Relaxed structures: K2PbZrSe4

One point defect at a time was put into K2PbZrSe4: K-on-Zr antisite; Pb vacancy; Se interstitial. The perfect cell has 32 atoms. Its lattice was held, and the atoms relaxed.

K2PbZrSe4 (P2/m), relaxed in r2SCAN:
{"group": "P2/m", "cell": {"a": 7.463, "b": 4.139, "c": 7.873, "beta": 106.87}, "sites": [["K", "1a", 0, 0, 0], ["K", "1e", 0.5, 0.5, 0], ["Pb", "1f", 0, 0.5, 0.5], ["Se", "2m", 0.2702, 0, 0.7077], ["Se", "2n", 0.2913, 0.5, 0.3007], ["Zr", "1g", 0.5, 0, 0.5]]}

K2PbZrSe4 (P2/m), relaxed in PBEsol:
{"group": "P2/m", "cell": {"a": 7.39, "b": 4.086, "c": 7.792, "beta": 106.75}, "sites": [["K", "1a", 0, 0, 0], ["K", "1e", 0.5, 0.5, 0], ["Pb", "1f", 0, 0.5, 0.5], ["Se", "2m", 0.2695, 0, 0.7083], ["Se", "2n", 0.291, 0.5, 0.3008], ["Zr", "1g", 0.5, 0, 0.5]]}

A neutral K-on-Zr antisite in K2PbZrSe4 (P2/m), 32-atom cell, relaxed in r2SCAN:
{"group": "C2/m", "cell": {"a": 14.925, "b": 16.556, "c": 9.142, "beta": 124.5}, "sites": [["K", "2a", 0, 0, 0], ["K", "2b", 0, 0.5, 0], ["K", "2c", 0, 0, 0.5], ["K", "4g", 0, 0.2665, 0], ["K", "8j", 0.2469, 0.1223, 0.9957], ["Pb", "8j", 0.2469, 0.1256, 0.5023], ["Se", "4i", 0.2232, 0.5, 0.7036], ["Se", "4i", 0.2465, 0.5, 0.2774], ["Se", "8j", 0.0051, 0.379, 0.3044], ["Se", "8j", 0.0099, 0.1472, 0.2843], ["Se", "8j", 0.2201, 0.2508, 0.7082], ["Zr", "2d", 0, 0.5, 0.5], ["Zr", "4h", 0, 0.2494, 0.5]]}

A neutral K-on-Zr antisite in K2PbZrSe4 (P2/m), 32-atom cell, relaxed in PBEsol:
{"group": "C2/m", "cell": {"a": 14.78, "b": 16.343, "c": 9.063, "beta": 124.58}, "sites": [["K", "2a", 0, 0, 0], ["K", "2b", 0, 0.5, 0], ["K", "2c", 0, 0, 0.5], ["K", "4g", 0, 0.266, 0], ["K", "8j", 0.247, 0.1225, 0.9958], ["Pb", "8j", 0.2473, 0.1258, 0.5028], ["Se", "4i", 0.2229, 0.5, 0.7034], ["Se", "4i", 0.2465, 0.5, 0.2761], ["Se", "8j", 0.0055, 0.3788, 0.304], ["Se", "8j", 0.0099, 0.1472, 0.2841], ["Se", "8j", 0.2205, 0.2513, 0.7083], ["Zr", "2d", 0, 0.5, 0.5], ["Zr", "4h", 0, 0.2497, 0.5]]}

A neutral Pb vacancy in K2PbZrSe4 (P2/m), 32-atom cell, relaxed in r2SCAN:
{"group": "C2/m", "cell": {"a": 14.925, "b": 16.556, "c": 9.142, "beta": 124.5}, "sites": [["K", "2a", 0, 0, 0], ["K", "2b", 0, 0.5, 0], ["K", "4g", 0, 0.244, 0], ["K", "8j", 0.2411, 0.377, 0.9885], ["Pb", "2c", 0, 0, 0.5], ["Pb", "4h", 0, 0.2588, 0.5], ["Se", "4i", 0.2386, 0, 0.699], ["Se", "4i", 0.2462, 0.5, 0.694], ["Se", "8j", 0.0264, 0.1224, 0.3036], ["Se", "8j", 0.0341, 0.3757, 0.2878], ["Se", "8j", 0.2453, 0.2545, 0.6993], ["Zr", "8j", 0.2421, 0.3767, 0.4993]]}

A neutral Pb vacancy in K2PbZrSe4 (P2/m), 32-atom cell, relaxed in PBEsol:
{"group": "C2/m", "cell": {"a": 14.78, "b": 16.343, "c": 9.063, "beta": 124.58}, "sites": [["K", "2a", 0, 0, 0], ["K", "2b", 0, 0.5, 0], ["K", "4g", 0, 0.2479, 0], ["K", "8j", 0.2432, 0.3767, 0.9905], ["Pb", "2c", 0, 0, 0.5], ["Pb", "4h", 0, 0.2582, 0.5], ["Se", "4i", 0.2412, 0, 0.6982], ["Se", "4i", 0.2469, 0.5, 0.6963], ["Se", "8j", 0.0291, 0.1248, 0.3014], ["Se", "8j", 0.0324, 0.3768, 0.2923], ["Se", "8j", 0.2442, 0.2526, 0.6989], ["Zr", "8j", 0.2442, 0.3765, 0.5018]]}

A neutral Se interstitial in K2PbZrSe4 (P2/m), 32-atom cell, relaxed in r2SCAN:
33
Lattice="5.1787 0 7.5339 -7.4625 8.2781 0.0005 -7.4625 -8.2781 0.0005" pbc="T T T"
K -3.91 2.182 0.16
K -7.419 -3.933 0.557
Se -6.116 5.955 2.019
Se -6.017 -6.34 2.136
Se -2.793 -4.266 2.113
Se -10.175 -0.072 2.085
Se -2.701 -0.049 2.11
Se -5.999 1.976 2.224
Se -2.69 4.104 2.182
Se -5.886 -2.094 2.34
Zr -4.979 7.941 3.294
Pb -1.279 -2.196 3.634
Zr -4.872 -0.094 3.737
Pb -8.485 2.039 3.672
Pb -1.148 1.96 3.671
Zr -4.847 4.006 3.737
Pb -8.589 -2.106 3.775
Zr -4.803 -4.358 3.914
Se 0.357 -0.172 5.14
Se -3.825 6.093 5.11
Se -3.764 2.016 5.233
Se -7.06 4.095 5.223
Se -4.762 -6.924 5.337
Se -7.12 -4.193 5.28
Se -3.755 -2.005 5.264
Se -7.102 -0.044 5.296
Se -2.99 -5.301 5.598
K -2.392 -8.25 7.364
K -6.019 -2.162 7.428
K -6.088 2.023 7.426
K -2.408 4.046 7.409
K 1.431 -2.111 7.45
K -2.252 -0.043 7.477

A neutral Se interstitial in K2PbZrSe4 (P2/m), 32-atom cell, relaxed in PBEsol:
33
Lattice="5.1366 0 7.4668 -7.3902 8.1714 -0.0074 -7.3902 -8.1714 -0.0074" pbc="T T T"
K -3.86 2.168 0.168
K -7.347 -3.89 0.56
Se -10.051 -0.07 2.043
Se -6.066 5.854 1.996
Se -5.95 -6.254 2.115
Se -2.758 -4.216 2.082
Se -2.67 -0.051 2.081
Se -5.937 1.951 2.198
Se -2.656 4.061 2.166
Se -5.817 -2.085 2.325
Zr -4.924 7.83 3.242
Pb -1.267 -2.177 3.596
Pb -1.138 1.937 3.631
Pb -8.418 2.006 3.609
Pb -8.501 -2.075 3.729
Zr -4.821 -0.085 3.701
Zr -4.806 3.959 3.699
Zr -4.757 -4.308 3.88
Se 0.373 -0.171 5.082
Se -3.782 6.035 5.055
Se -7.061 -4.149 5.228
Se -3.711 -1.987 5.217
Se -7.029 -0.039 5.24
Se -3.715 1.989 5.182
Se -7.001 4.048 5.174
Se -4.735 -6.834 5.273
Se -2.936 -5.214 5.539
K -2.361 -8.131 7.289
K -5.957 -2.136 7.347
K -6.023 1.998 7.342
K -2.383 3.996 7.325
K 1.424 -2.083 7.381
K -2.21 -0.047 7.397
